Relaxed structures: Mg3VO4

In Mg3VO4, every Mg atom was replaced by Ca or Sr. Each began in the structure of Mg3VO4, and the atoms and the lattice relaxed within its symmetry.

Mg3VO4 (P2/c), spin-polarized, relaxed in HISS:
{"group": "P2/c", "cell": {"a": 5.182, "b": 5.974, "c": 5.149, "beta": 109.37}, "sites": [["Mg", "2e", 0, 0.1236, 0.75], ["Mg", "2e", 0, 0.3738, 0.25], ["Mg", "2f", 0.5, 0.1231, 0.25], ["O", "4g", 0.2408, 0.3698, 0.0005], ["O", "4g", 0.2486, 0.1219, 0.4962], ["V", "2f", 0.5, 0.3779, 0.75]]}

Ca3VO4 (P2/c), spin-polarized, relaxed in PBEsol:
{"group": "P2/c", "cell": {"a": 5.63, "b": 6.531, "c": 5.641, "beta": 109.46}, "sites": [["Ca", "2e", 0, 0.1315, 0.75], ["Ca", "2e", 0, 0.3791, 0.25], ["Ca", "2f", 0.5, 0.1284, 0.25], ["O", "4g", 0.2562, 0.1364, 0.51], ["O", "4g", 0.2707, 0.3854, 0.9992], ["V", "2f", 0.5, 0.3824, 0.75]]}

Ca3VO4 (P2/c), spin-polarized, relaxed in HISS:
{"group": "P2/c", "cell": {"a": 5.692, "b": 6.597, "c": 5.712, "beta": 109.5}, "sites": [["Ca", "2e", 0, 0.13, 0.75], ["Ca", "2e", 0, 0.3786, 0.25], ["Ca", "2f", 0.5, 0.129, 0.25], ["O", "4g", 0.2532, 0.1328, 0.5075], ["O", "4g", 0.2652, 0.3833, 0.9982], ["V", "2f", 0.5, 0.3791, 0.75]]}

Sr3VO4 (P2/c), spin-polarized, relaxed in PBEsol:
{"group": "P2/c", "cell": {"a": 5.951, "b": 6.936, "c": 5.975, "beta": 109.63}, "sites": [["O", "4g", 0.2595, 0.1432, 0.5159], ["O", "4g", 0.2872, 0.3938, 0.9996], ["Sr", "2e", 0, 0.1356, 0.75], ["Sr", "2e", 0, 0.3813, 0.25], ["Sr", "2f", 0.5, 0.13, 0.25], ["V", "2f", 0.5, 0.3866, 0.75]]}

Sr3VO4 (P2/c), spin-polarized, relaxed in r2SCAN:
{"group": "P2/c", "cell": {"a": 6.02, "b": 7.015, "c": 6.051, "beta": 109.6}, "sites": [["O", "4g", 0.2563, 0.1397, 0.5132], ["O", "4g", 0.2822, 0.392, 0.9983], ["Sr", "2e", 0, 0.1345, 0.75], ["Sr", "2e", 0, 0.3807, 0.25], ["Sr", "2f", 0.5, 0.1306, 0.25], ["V", "2f", 0.5, 0.3854, 0.75]]}

Sr3VO4 (P2/c), spin-polarized, relaxed in HISS:
{"group": "P2/c", "cell": {"a": 6.018, "b": 7.003, "c": 6.041, "beta": 109.57}, "sites": [["O", "4g", 0.2554, 0.1387, 0.5127], ["O", "4g", 0.2787, 0.3902, 0.997], ["Sr", "2e", 0, 0.1335, 0.75], ["Sr", "2e", 0, 0.3804, 0.25], ["Sr", "2f", 0.5, 0.131, 0.25], ["V", "2f", 0.5, 0.3842, 0.75]]}
